Zr8N5 (P-4m2)

Zr8N5 was modelled from Ti8N5 (P-4m2) by replacing Ti by Zr.

How was it computed?
Structure relaxed by r2SCAN in the program VASP. Also run on that structure: LDA (VASP). Relaxed separately: PBEsol (Quantum ESPRESSO) and the machine-learned potential PET-OMat-S.

Computing times, on virtual CPUs of a shared AMD EPYC server
Method | k-points | One run
r2SCAN (VASP) | 7×7×4 | not given
r2SCAN (GPAW) | 7×7×4 | 14 min on 8 CPUs
PBEsol (Quantum ESPRESSO) | 7×7×4 | not given
LDA (VASP) | 7×7×4 | not given
r2SCAN+rVV10 (VASP) | 7×7×4 | not given
PET-OMat-S | n/a | under 1 s on 1 CPU
One run is the wall time to compute the 13-atom cell from scratch, at fixed geometry with those k-points, plus any analysis of its bands, orbitals and charges, which differs between methods.

The density of states is a broadened average over interpolated bands, and can be 20% or more from the value at the Fermi level itself.

Where are the atoms?
The crystal is tetragonal (P-4m2). Its primitive cell in fractional coordinates:
a, b, c = 4.564, 4.564, 9.35 Å; α, β, γ = 90°, 90°, 90°
N 0.5 0.5 0
N 0 0 0.5
N 0 0.5 0.7531
N 0.5 0 0.2469
N 0 0 0
Zr 0 0 0.744
Zr 0.5 0.5 0.2421
Zr 0.5 0 0.0135
Zr 0 0.5 0.5141
Zr 0 0 0.256
Zr 0.5 0.5 0.7579
Zr 0 0.5 0.9865
Zr 0.5 0 0.4859

What is known of its stability?
At 0 K, PET-OMat-S finds no imaginary vibration in a supercell of 52 atoms.

What does the calculation predict?
Property | Method and value
Formation energy (eV/atom) | r2SCAN gives −1.570, PBEsol gives −1.564, PET-OMat-S gives −1.444
Volume per atom (Å³) | r2SCAN gives 14.98, PBEsol gives 14.60, PET-OMat-S gives 15.02
Bulk modulus (GPa) | PET-OMat-S gives 164
Density of states within 0.4 eV of E_F (states/eV per atom) | r2SCAN gives 0.47, PBEsol gives 0.49, LDA gives 0.51

It has no band gap in r2SCAN, and the states at the Fermi level are mainly Zr d.